Relaxed structures: CuCrO2

In CuCrO2, one Cr atom in 8 was replaced by Ti, Mn or Sn. All runs used one cell of 32 atoms, in which the atoms and the lattice relaxed.

Ti substituting for Cr in CuCrO2 (C2/m), 1 in 8, spin-polarized, relaxed in PBEsol (VASP):
{"group": "C2/m", "cell": {"a": 9.883, "b": 11.813, "c": 6.703, "beta": 120.37}, "sites": [["Cr", "2d", 0, 0.5, 0.5], ["Cr", "4h", 0, 0.2491, 0.5], ["Cr", "8j", 0.2487, 0.3747, 0.499], ["Cu", "2a", 0, 0, 0], ["Cu", "2b", 0, 0.5, 0], ["Cu", "4g", 0, 0.2482, 0], ["Cu", "8j", 0.2484, 0.3708, 0.9965], ["O", "4i", 0.1069, 0.5, 0.3185], ["O", "4i", 0.111, 0, 0.3178], ["O", "8j", 0.1076, 0.2493, 0.3197], ["O", "8j", 0.1408, 0.374, 0.6783], ["O", "8j", 0.1454, 0.1255, 0.6852], ["Ti", "2c", 0, 0, 0.5]]}

Sn substituting for Cr in CuCrO2 (C2/m), 1 in 8, spin-polarized, relaxed in PBEsol (VASP):
{"group": "C2/m", "cell": {"a": 10.087, "b": 12.001, "c": 6.71, "beta": 120.65}, "sites": [["Cr", "2d", 0, 0.5, 0.5], ["Cr", "4h", 0, 0.2546, 0.5], ["Cr", "8j", 0.239, 0.3726, 0.4996], ["Cu", "2a", 0, 0, 0], ["Cu", "2b", 0, 0.5, 0], ["Cu", "4g", 0, 0.2463, 0], ["Cu", "8j", 0.2445, 0.3719, 0.0011], ["O", "4i", 0.1049, 0.5, 0.3193], ["O", "4i", 0.12, 0, 0.3223], ["O", "8j", 0.1072, 0.2465, 0.3205], ["O", "8j", 0.1383, 0.3764, 0.6833], ["O", "8j", 0.1494, 0.1321, 0.6781], ["Sn", "2c", 0, 0, 0.5]]}

Sn substituting for Cr in CuCrO2 (C2/m), 1 in 8, spin-polarized, relaxed in r2SCAN (VASP):
{"group": "C2/m", "cell": {"a": 10.358, "b": 12.109, "c": 6.714, "beta": 120.98}, "sites": [["Cr", "2d", 0, 0.5, 0.5], ["Cr", "4h", 0, 0.2528, 0.5], ["Cr", "8j", 0.2437, 0.3731, 0.4981], ["Cu", "2a", 0, 0, 0], ["Cu", "2b", 0, 0.5, 0], ["Cu", "4g", 0, 0.247, 0], ["Cu", "8j", 0.2462, 0.3738, 0.9966], ["O", "4i", 0.1066, 0.5, 0.3216], ["O", "4i", 0.1149, 0, 0.3234], ["O", "8j", 0.1074, 0.2481, 0.3222], ["O", "8j", 0.1393, 0.3755, 0.6769], ["O", "8j", 0.1464, 0.1287, 0.6804], ["Sn", "2c", 0, 0, 0.5]]}
